Relaxed structures: ZnAlSbTe

In ZnAlSbTe, every Sb atom was replaced by P, As or Bi. Each began in the structure of ZnAlSbTe, and the atoms and the lattice relaxed within its symmetry.

ZnAlSbTe (R3m), relaxed in PBEsol (our DFT code):
{"group": "R3m", "cell": {"a": 4.325, "c": 21.158}, "sites": [["Al", "3a", 0, 0, 0.497], ["Sb", "3a", 0, 0, 0.1226], ["Te", "3a", 0, 0, 0.6229], ["Zn", "3a", 0, 0, 0.9997]]}

ZnAlSbTe (R3m), relaxed in LDA (VASP):
{"group": "R3m", "cell": {"a": 4.296, "c": 21.005}, "sites": [["Al", "3a", 0, 0, 0.4971], ["Sb", "3a", 0, 0, 0.1223], ["Te", "3a", 0, 0, 0.6233], ["Zn", "3a", 0, 0, 0.9996]]}

ZnAlSbTe (R3m), relaxed in OFR2 (VASP):
{"group": "R3m", "cell": {"a": 4.319, "c": 21.125}, "sites": [["Al", "3a", 0, 0, 0.497], ["Sb", "3a", 0, 0, 0.1227], ["Te", "3a", 0, 0, 0.6228], ["Zn", "3a", 0, 0, 0.9998]]}

ZnAlPTe (R3m), relaxed in PBEsol (our DFT code):
{"group": "R3m", "cell": {"a": 4.041, "c": 20.185}, "sites": [["Al", "3a", 0, 0, 0.5109], ["P", "3a", 0, 0, 0.8763], ["Te", "3a", 0, 0, 0.3792], ["Zn", "3a", 0, 0, 0.9913]]}

ZnAlPTe (R3m), relaxed in LDA (VASP):
{"group": "R3m", "cell": {"a": 4.017, "c": 20.03}, "sites": [["Al", "3a", 0, 0, 0.511], ["P", "3a", 0, 0, 0.8764], ["Te", "3a", 0, 0, 0.3788], ["Zn", "3a", 0, 0, 0.9915]]}

ZnAlPTe (R3m), relaxed in OFR2 (VASP):
{"group": "R3m", "cell": {"a": 4.035, "c": 20.178}, "sites": [["Al", "3a", 0, 0, 0.5108], ["P", "3a", 0, 0, 0.8762], ["Te", "3a", 0, 0, 0.3793], ["Zn", "3a", 0, 0, 0.9914]]}

ZnAlPTe (R3m), relaxed in HSE06 (VASP):
{"group": "R3m", "cell": {"a": 4.057, "c": 20.372}, "sites": [["Al", "3a", 0, 0, 0.5106], ["P", "3a", 0, 0, 0.8757], ["Te", "3a", 0, 0, 0.3801], ["Zn", "3a", 0, 0, 0.9913]]}

ZnAlAsTe (R3m), relaxed in PBEsol (our DFT code):
{"group": "R3m", "cell": {"a": 4.131, "c": 20.475}, "sites": [["Al", "3a", 0, 0, 0.5084], ["As", "3a", 0, 0, 0.8765], ["Te", "3a", 0, 0, 0.3784], ["Zn", "3a", 0, 0, 0.9945]]}

ZnAlAsTe (R3m), relaxed in LDA (VASP):
{"group": "R3m", "cell": {"a": 4.104, "c": 20.314}, "sites": [["Al", "3a", 0, 0, 0.5084], ["As", "3a", 0, 0, 0.8766], ["Te", "3a", 0, 0, 0.378], ["Zn", "3a", 0, 0, 0.9946]]}

ZnAlAsTe (R3m), relaxed in OFR2 (VASP):
{"group": "R3m", "cell": {"a": 4.121, "c": 20.466}, "sites": [["Al", "3a", 0, 0, 0.4916], ["As", "3a", 0, 0, 0.1235], ["Te", "3a", 0, 0, 0.6214], ["Zn", "3a", 0, 0, 0.0057]]}

ZnAlAsTe (R3m), relaxed in HSE06 (VASP):
{"group": "R3m", "cell": {"a": 4.148, "c": 20.653}, "sites": [["Al", "3a", 0, 0, 0.4918], ["As", "3a", 0, 0, 0.1241], ["Te", "3a", 0, 0, 0.6207], ["Zn", "3a", 0, 0, 0.0058]]}

ZnAlBiTe (R3m), relaxed in PBEsol (our DFT code):
{"group": "R3m", "cell": {"a": 4.398, "c": 21.476}, "sites": [["Al", "3a", 0, 0, 0.4991], ["Bi", "3a", 0, 0, 0.1223], ["Te", "3a", 0, 0, 0.6235], ["Zn", "3a", 0, 0, 0.9974]]}

ZnAlBiTe (R3m), relaxed in LDA (VASP):
{"group": "R3m", "cell": {"a": 4.37, "c": 21.331}, "sites": [["Al", "3a", 0, 0, 0.5007], ["Bi", "3a", 0, 0, 0.8781], ["Te", "3a", 0, 0, 0.3761], ["Zn", "3a", 0, 0, 0.0028]]}

ZnAlBiTe (R3m), relaxed in OFR2 (VASP):
{"group": "R3m", "cell": {"a": 4.388, "c": 21.439}, "sites": [["Al", "3a", 0, 0, 0.501], ["Bi", "3a", 0, 0, 0.8776], ["Te", "3a", 0, 0, 0.3767], ["Zn", "3a", 0, 0, 0.0023]]}

ZnAlBiTe (R3m), relaxed in HSE06 (VASP):
{"group": "R3m", "cell": {"a": 4.424, "c": 21.623}, "sites": [["Al", "3a", 0, 0, 0.4989], ["Bi", "3a", 0, 0, 0.1231], ["Te", "3a", 0, 0, 0.6224], ["Zn", "3a", 0, 0, 0.9978]]}

ZnAlBiTe (R3m), held on the lattice of ZnAlSbTe, relaxed in r2SCAN (our DFT code):
{"group": "R3m", "cell": {"a": 4.348, "c": 21.282}, "sites": [["Al", "3a", 0, 0, 0.4991], ["Bi", "3a", 0, 0, 0.1224], ["Te", "3a", 0, 0, 0.6232], ["Zn", "3a", 0, 0, 0.9976]]}

ZnAlBiTe (R3m), held on the lattice of ZnAlSbTe, relaxed in PBEsol (our DFT code):
{"group": "R3m", "cell": {"a": 4.325, "c": 21.158}, "sites": [["Al", "3a", 0, 0, 0.5007], ["Bi", "3a", 0, 0, 0.8779], ["Te", "3a", 0, 0, 0.3763], ["Zn", "3a", 0, 0, 0.0028]]}

ZnAlBiTe (R3m), held on the lattice of ZnAlSbTe, relaxed in LDA (VASP):
{"group": "R3m", "cell": {"a": 4.296, "c": 21.007}, "sites": [["Al", "3a", 0, 0, 0.4995], ["Bi", "3a", 0, 0, 0.1217], ["Te", "3a", 0, 0, 0.6241], ["Zn", "3a", 0, 0, 0.997]]}

ZnAlBiTe (R3m), held on the lattice of ZnAlSbTe, relaxed in OFR2 (VASP):
{"group": "R3m", "cell": {"a": 4.317, "c": 21.116}, "sites": [["Al", "3a", 0, 0, 0.5009], ["Bi", "3a", 0, 0, 0.8778], ["Te", "3a", 0, 0, 0.3765], ["Zn", "3a", 0, 0, 0.0025]]}

ZnAlBiTe (R3m), held on the lattice of ZnAlSbTe, relaxed in HSE06 (VASP):
{"group": "R3m", "cell": {"a": 4.354, "c": 21.328}, "sites": [["Al", "3a", 0, 0, 0.499], ["Bi", "3a", 0, 0, 0.1229], ["Te", "3a", 0, 0, 0.6227], ["Zn", "3a", 0, 0, 0.9977]]}
